Computed properties of SnPtO4 (I41md)

SnPtO4 was built from TiPtO4 (I41md) by replacing Ti by Mn, then replacing Mn by Sn.

We optimised the atoms and lattice with plane-wave r2SCAN in our DFT code, keeping the symmetry. For comparison we relaxed it with the hybrid HSE06 (our DFT code), PBEsol (our DFT code) and the machine-learned potential MACE-MPA-0.

Computing times, on virtual CPUs of a shared AMD EPYC server
Method | k-points | One run
r2SCAN (our DFT code) | 7×7×7 | 74 s on 1 CPU
PBEsol (our DFT code) | 7×7×7 | 41 s on 1 CPU
r2SCAN (our DFT code, second run) | 7×7×7 | 38 s on 1 CPU
TASK (VASP) | 7×7×7 | not given
HSE06 (our DFT code) | 7×7×7 | 65 s on 8 CPUs
MACE-MPA-0 | n/a | under 1 s on 1 CPU
One run is the wall time to compute the 12-atom cell from scratch, at fixed geometry with those k-points, plus any analysis of its bands, orbitals and charges, which differs between methods.

Spin-orbit coupling is left out of the properties listed below, though the crystal holds Pt.

Property | r2SCAN | HSE06 | PBEsol | MACE-MPA-0
Band gap (eV) | 1.26 | 2.67 | 0.74 | n/a
Formation energy (eV/atom) | −1.230 | −1.084 | −1.133 | n/a
Volume per atom (Å³) | 11.49 | 11.35 | 11.47 | 12.00
Bulk modulus (GPa) | n/a | n/a | n/a | 175
Harmonic-mean electron mass (m_e) | 0.463 | n/a | 0.435 | n/a
Harmonic-mean hole mass (m_e) | 2.10 | n/a | 2.02 | n/a
Highest TO phonon at Γ (cm⁻¹) | 788 | 804 | 767 | 697

In r2SCAN the gap is nearly direct; the valence edge is mainly O p and Pt d.

At 0 K, r2SCAN finds no imaginary vibration at the zone centre, though PBEsol finds it unstable, with imaginary vibration at the zone centre (down to 51i cm⁻¹).

The crystal is tetragonal (I41md). Its primitive cell in extended XYZ format, in Å:
12
Lattice="-3.2818 3.2818 3.2 3.2818 -3.2818 3.2 3.2818 3.2818 -3.2" pbc="T T T"
O 0 2.028 1.554
O -2.028 3.282 3.154
O 0 4.535 1.554
O 2.028 3.282 3.154
O 3.282 -1.265 1.6
O 1.265 0 3.2
O 3.282 1.265 1.6
O 2.017 3.282 0
Sn 0 0 1.565
Sn 0 3.282 3.165
Pt 0 0 4.8
Pt 3.282 0 3.2

Sn has 6 O at 2.03 to 2.07 Å; Pt has 6 O at 2.00 to 2.04 Å.